Relaxed structures: YP

Films of YP with (001) faces were cut to different thicknesses. Each has the bulk's composition, and bare surfaces. The in-plane lattice was held at the bulk's, and all atoms relaxed.

The (001) surface of YP (Fm-3m), 5.6 Å film, relaxed in PBEsol (Quantum ESPRESSO):
4
Lattice="3.9605 0 0 0 3.9605 0 0 0 15.8013" pbc="T T F"
P 0 0 6.448
Y 1.98 1.98 6.598
Y 0 0 9.203
P 1.98 1.98 9.353

The (001) surface of YP (Fm-3m), 22.4 Å film, relaxed in PBEsol (Quantum ESPRESSO):
16
Lattice="3.9605 0 0 0 3.9605 0 0 0 32.609" pbc="T T F"
P 0 0 6.448
Y 1.98 1.98 6.586
Y 0 0 9.3
P 1.98 1.98 9.305
P 0 0 12.094
Y 1.98 1.98 12.109
Y 0 0 14.904
P 1.98 1.98 14.905
P 0 0 17.704
Y 1.98 1.98 17.705
Y 0 0 20.5
P 1.98 1.98 20.515
P 0 0 23.304
Y 1.98 1.98 23.309
Y 0 0 26.023
P 1.98 1.98 26.161
